Relaxed structures: Nb3WO8

In Nb3WO8 at 20 GPa, every Nb atom was replaced by Mo or Ta. Each began in the structure of Nb3WO8, and the atoms and the lattice relaxed at 20 GPa within its symmetry.

Mo3WO8 (Immm), at 20 GPa, relaxed in PBEsol (VASP):
{"group": "Immm", "cell": {"a": 5.281, "b": 6.825, "c": 6.834}, "sites": [["Mo", "2c", 0, 0, 0.5], ["Mo", "4e", 0.2356, 0, 0], ["O", "4g", 0, 0.2236, 0], ["O", "4h", 0, 0.2865, 0.5], ["O", "8m", 0.2498, 0, 0.2817], ["W", "2d", 0, 0.5, 0]]}

Ta3WO8 (Immm), at 20 GPa, relaxed in PBEsol (VASP):
{"group": "Immm", "cell": {"a": 5.499, "b": 6.866, "c": 6.885}, "sites": [["O", "4g", 0, 0.2179, 0], ["O", "4h", 0, 0.2847, 0.5], ["O", "8m", 0.2465, 0.5, 0.215], ["Ta", "2c", 0, 0, 0.5], ["Ta", "4e", 0.2484, 0, 0], ["W", "2d", 0, 0.5, 0]]}
